Relaxed structures: KNiAu3C6N6

In KNiAu3C6N6, one C atom in 12 was replaced by B or Ge. All runs used one cell of 34 atoms, in which the atoms and the lattice relaxed.

KNiAu3C6N6 (P312), spin-polarized, relaxed in HSE06:
{"group": "P312", "cell": {"a": 7.168, "c": 7.455}, "sites": [["Au", "3k", 0.3437, 0.1719, 0.5], ["C", "6l", 0.3391, 0.0038, 0.287], ["K", "1a", 0, 0, 0], ["N", "6l", 0.1007, 0.4323, 0.1663], ["Ni", "1c", "1/3", "2/3", 0]]}

B substituting for C in KNiAu3C6N6 (P312), 1 in 12, spin-polarized, relaxed in HSE06:
34
Lattice="7.0798 -0.3323 -0.0284 -3.8331 6.3719 -0.095 -0.0606 -0.2865 14.982" pbc="T T T"
Ni -0.17 4.144 -0.06
K 0.389 0.02 0.112
N -1.084 2.621 1.107
N 1.515 4.011 1.12
N -0.818 5.558 1.227
C 5.517 1.632 1.897
C 2.234 3.935 2.019
B 2.882 -0.061 2.371
Au 4.868 0.576 3.452
Au 3.354 3.84 3.644
Au 1.808 0.931 3.813
C 0.701 5.956 5.067
C 0.877 1.93 5.31
C 4.425 3.761 5.299
N 0.525 5.401 6.064
N 0.44 2.539 6.189
N -1.992 4.069 6.271
Ni -0.3 4.012 7.446
K -0.035 -0.082 7.541
N 1.414 3.979 8.629
N -1.078 2.59 8.734
N -1.074 5.503 8.661
C 2.122 3.872 9.535
C 2.396 -0.225 9.642
C 5.677 1.645 9.629
Au 3.292 3.736 11.13
Au 1.741 0.803 11.208
Au 5.201 0.613 11.253
C 4.467 3.646 12.728
C 1.028 1.804 12.767
C 4.761 -0.439 12.874
N 0.574 2.399 13.647
N -1.902 3.956 13.666
N 0.663 5.279 13.693

B substituting for C in KNiAu3C6N6 (P312), 1 in 12, spin-polarized, relaxed in PBEsol:
34
Lattice="6.592 -0.1823 0.0062 -3.455 5.9282 -0.0788 0.0116 -0.1846 15.2483" pbc="T T T"
Ni -0.089 3.862 -0.037
K 0.193 -0.005 0.126
N -0.864 5.121 1.04
N -0.955 2.44 1.104
N 1.385 3.828 1.174
C 5.245 1.698 2.058
C 2.105 3.774 2.091
B -1.047 5.689 2.18
Au 4.659 0.761 3.688
Au 3.245 3.749 3.69
Au 1.672 0.81 3.83
C 4.299 -0.141 5.404
C 1.02 1.863 5.42
C 4.258 3.673 5.371
N 0.635 5.232 6.331
N 0.664 2.472 6.351
N -1.726 3.839 6.362
K 0.038 -0.04 7.573
Ni -0.13 3.835 7.58
N -0.907 2.444 8.817
N 1.475 3.811 8.809
N -0.917 5.22 8.822
C 5.371 1.691 9.792
C 2.139 3.73 9.766
C 2.222 -0.114 9.855
Au 3.226 3.628 11.402
Au 4.905 0.748 11.455
Au 1.679 0.841 11.489
C 4.325 3.559 13.03
C 4.476 -0.214 13.115
C 1.103 1.802 13.105
N 0.717 2.403 14.027
N -1.579 3.72 13.966
N 0.779 5.108 14.005

B substituting for C in KNiAu3C6N6 (P312), 1 in 12, spin-polarized, relaxed in r2SCAN:
34
Lattice="6.6757 -0.1561 0.031 -3.473 6.0201 -0.0783 0.0693 -0.1517 15.3257" pbc="T T T"
Ni -0.08 3.951 -0.026
K -3.289 6.009 0
N -0.921 2.503 1.146
N -0.862 5.246 1.063
N 1.476 3.924 1.204
C 5.383 1.762 2.107
C 2.173 3.864 2.128
B -0.999 5.851 2.187
Au 4.821 0.802 3.747
Au 1.766 0.876 3.846
Au 3.29 3.829 3.758
C 4.323 3.776 5.441
C 4.411 -0.117 5.455
C 1.087 1.911 5.465
N 0.71 2.512 6.384
N -1.732 3.926 6.389
N 0.7 5.34 6.363
K 0.054 -0.017 7.642
Ni -0.098 3.913 7.629
N -0.894 2.488 8.885
N 1.543 3.895 8.871
N -0.899 5.34 8.886
C 2.211 3.822 9.816
C 2.268 -0.076 9.906
C 5.479 1.75 9.873
Au 5.02 0.787 11.539
Au 1.736 0.894 11.548
Au 3.305 3.735 11.46
C 4.408 3.665 13.1
C 4.57 -0.186 13.201
C 1.174 1.864 13.178
N -1.589 3.796 14.009
N 0.799 2.461 14.098
N 0.833 5.22 14.071

Ge substituting for C in KNiAu3C6N6 (P312), 1 in 12, spin-polarized, relaxed in PBEsol:
34
Lattice="6.6032 -0.1385 -0.0694 -3.4206 5.8999 0.1237 -0.1438 0.2168 15.6597" pbc="T T T"
N -0.735 2.266 1.184
N 1.613 3.723 1.218
N -0.861 5.043 1.173
C 5.507 1.572 2.075
C 2.261 3.74 2.19
Ge -0.948 5.88 2.607
Au 4.916 0.744 3.762
Au 3.239 3.841 3.895
Au 1.495 1.291 4.209
C 4.336 0.034 5.513
C 4.161 3.953 5.629
C 0.853 2.243 5.8
N -1.875 4.186 6.716
N 0.562 5.507 6.665
N 0.489 2.801 6.758
K -0.15 0.269 7.939
Ni -0.282 4.179 7.97
N -1.083 2.791 9.183
N 1.318 4.131 9.188
N -1.035 5.575 9.198
C 2.081 0.235 10.053
C 5.222 2.051 10.07
C 1.995 4.043 10.136
Au 1.563 1.137 11.722
Au 4.757 1.067 11.708
Au 3.108 3.917 11.751
C 1.042 2.044 13.392
C 4.217 3.807 13.372
C 0.883 5.974 13.469
N 0.712 2.592 14.368
N -1.714 3.901 14.395
N 0.618 5.356 14.423
K -3.376 5.919 15.596
Ni -0.136 3.946 15.659

Ge substituting for C in KNiAu3C6N6 (P312), 1 in 12, spin-polarized, relaxed in r2SCAN:
34
Lattice="6.7659 -0.0644 -0.0715 -3.4373 5.956 0.1428 -0.1485 0.2666 15.6814" pbc="T T T"
N -0.72 2.284 1.219
N -0.845 5.142 1.18
N 1.706 3.801 1.251
C 5.661 1.69 2.105
C 2.359 3.831 2.209
Ge 2.466 0.036 2.439
Au 5.044 0.882 3.805
Au 3.356 3.94 3.917
Au 1.618 1.318 4.248
C 4.44 0.137 5.543
C 4.309 4.079 5.647
C 0.957 2.283 5.843
N -1.872 4.26 6.714
N 0.633 5.637 6.687
N 0.565 2.852 6.772
K 6.593 0.212 7.875
Ni -0.24 4.266 7.995
N -1.06 2.839 9.217
N 1.399 4.234 9.229
N -1.025 5.694 9.234
C 2.118 0.305 10.06
C 5.391 2.162 10.08
C 2.088 4.159 10.159
Au 1.612 1.213 11.743
Au 4.896 1.159 11.71
Au 3.224 4.059 11.773
C 1.098 2.118 13.428
C 4.36 3.969 13.39
C 0.968 6.111 13.485
N 0.766 2.664 14.396
N -1.722 3.997 14.397
N 0.685 5.49 14.423
K -3.445 6.014 15.617
Ni -0.106 4.059 15.684
